Relaxed structures: TiH2

Films of TiH2 with (101) faces were cut to different thicknesses. Each has the bulk's composition, and bare surfaces. The in-plane lattice was held at the bulk's, and all atoms relaxed.

The (101) surface of TiH2 (I4/mmm), 5.0 Å film, relaxed in PBEsol (VASP):
6
Lattice="3.0534 0.0005 0 -1.4006 2.7132 0 0 0 16.7793" pbc="T T F"
H 2.881 0.105 6.285
Ti 1.377 1.022 7.11
H -0.15 1.952 7.751
H 1.3 1.068 9.028
Ti -0.226 1.998 9.669
H 2.723 0.202 10.494

The (101) surface of TiH2 (I4/mmm), 7.6 Å film, relaxed in PBEsol (VASP):
9
Lattice="3.0534 0.0005 0 -1.4006 2.7132 0 0 0 19.2988" pbc="T T F"
H -1.398 2.712 6.333
Ti 1.555 0.913 7.176
H 0.009 1.855 7.734
H 1.301 1.068 9.006
Ti -0.251 2.013 9.649
H 2.651 0.246 10.293
H -0.511 2.171 11.565
Ti 2.397 0.4 12.123
H 0.896 1.314 12.966

The (101) surface of TiH2 (I4/mmm), 10.1 Å film, relaxed in PBEsol (VASP):
12
Lattice="3.0534 0.0005 0 -1.4006 2.7132 0 0 0 21.8183" pbc="T T F"
H 3.016 0.023 6.312
Ti 1.513 0.938 7.152
H -0.024 1.875 7.725
H 1.333 1.048 9
Ti -0.209 1.988 9.661
H 2.708 0.211 10.282
H -0.408 2.109 11.536
Ti 2.509 0.332 12.157
H 0.967 1.271 12.819
H 2.324 0.445 14.093
Ti 0.787 1.381 14.666
H -0.716 2.296 15.506

The (101) surface of TiH2 (I4/mmm), 12.6 Å film, relaxed in PBEsol (VASP):
15
Lattice="3.0534 0.0005 0 -1.4006 2.7132 0 0 0 24.3379" pbc="T T F"
H 3 0.033 6.302
Ti 1.497 0.948 7.139
H -0.037 1.883 7.718
H 1.339 1.044 8.994
Ti -0.2 1.982 9.66
H 2.723 0.202 10.281
H -0.369 2.085 11.539
Ti 2.551 0.307 12.169
H 1.017 1.241 12.799
H 2.379 0.411 14.056
Ti 0.848 1.344 14.678
H -0.692 2.281 15.344
H 0.685 1.443 16.62
Ti -0.85 2.378 17.198
H 2.101 0.58 18.036
